Relaxed structures: PbTe

Hydrostatic pressure was applied to PbTe. The atoms and the lattice relaxed at each pressure.

PbTe (Fm-3m), relaxed in RPBE (GPAW):
{"group": "Fm-3m", "cell": {"a": 6.636}, "sites": [["Pb", "4b", 0, 0, 0.5], ["Te", "4a", 0, 0, 0]]}

PbTe (Fm-3m), at 0.5 GPa, relaxed in PBEsol (VASP):
{"group": "Fm-3m", "cell": {"a": 6.419}, "sites": [["Pb", "4b", 0, 0, 0.5], ["Te", "4a", 0, 0, 0]]}

PbTe (Fm-3m), at 0.5 GPa, relaxed in RPBE (GPAW):
{"group": "Fm-3m", "cell": {"a": 6.606}, "sites": [["Pb", "4b", 0, 0, 0.5], ["Te", "4a", 0, 0, 0]]}

PbTe (Fm-3m), at 0.5 GPa, relaxed in r2SCAN (GPAW):
{"group": "Fm-3m", "cell": {"a": 6.499}, "sites": [["Pb", "4b", 0, 0, 0.5], ["Te", "4a", 0, 0, 0]]}

PbTe (Fm-3m), at 0.5 GPa, relaxed in LDA (CP2K):
{"group": "Fm-3m", "cell": {"a": 6.332}, "sites": [["Pb", "4b", 0, 0, 0.5], ["Te", "4a", 0, 0, 0]]}

PbTe (Fm-3m), at 1 GPa, relaxed in RPBE (GPAW):
{"group": "Fm-3m", "cell": {"a": 6.577}, "sites": [["Pb", "4b", 0, 0, 0.5], ["Te", "4a", 0, 0, 0]]}

PbTe (Fm-3m), at 1 GPa, relaxed in r2SCAN (GPAW):
{"group": "Fm-3m", "cell": {"a": 6.475}, "sites": [["Pb", "4b", 0, 0, 0.5], ["Te", "4a", 0, 0, 0]]}

PbTe (Fm-3m), at 1.5 GPa, relaxed in PBEsol (VASP):
{"group": "Fm-3m", "cell": {"a": 6.376}, "sites": [["Pb", "4b", 0, 0, 0.5], ["Te", "4a", 0, 0, 0]]}

PbTe (Fm-3m), at 1.5 GPa, relaxed in RPBE (GPAW):
{"group": "Fm-3m", "cell": {"a": 6.549}, "sites": [["Pb", "4b", 0, 0, 0.5], ["Te", "4a", 0, 0, 0]]}

PbTe (Fm-3m), at 1.5 GPa, relaxed in r2SCAN (GPAW):
{"group": "Fm-3m", "cell": {"a": 6.453}, "sites": [["Pb", "4b", 0, 0, 0.5], ["Te", "4a", 0, 0, 0]]}

PbTe (Fm-3m), at 1.5 GPa, relaxed in LDA (CP2K):
{"group": "Fm-3m", "cell": {"a": 6.293}, "sites": [["Pb", "4b", 0, 0, 0.5], ["Te", "4a", 0, 0, 0]]}

PbTe (Fm-3m), at 2 GPa, relaxed in RPBE (GPAW):
{"group": "Fm-3m", "cell": {"a": 6.523}, "sites": [["Pb", "4b", 0, 0, 0.5], ["Te", "4a", 0, 0, 0]]}

PbTe (Fm-3m), at 2 GPa, relaxed in r2SCAN (GPAW):
{"group": "Fm-3m", "cell": {"a": 6.432}, "sites": [["Pb", "4b", 0, 0, 0.5], ["Te", "4a", 0, 0, 0]]}
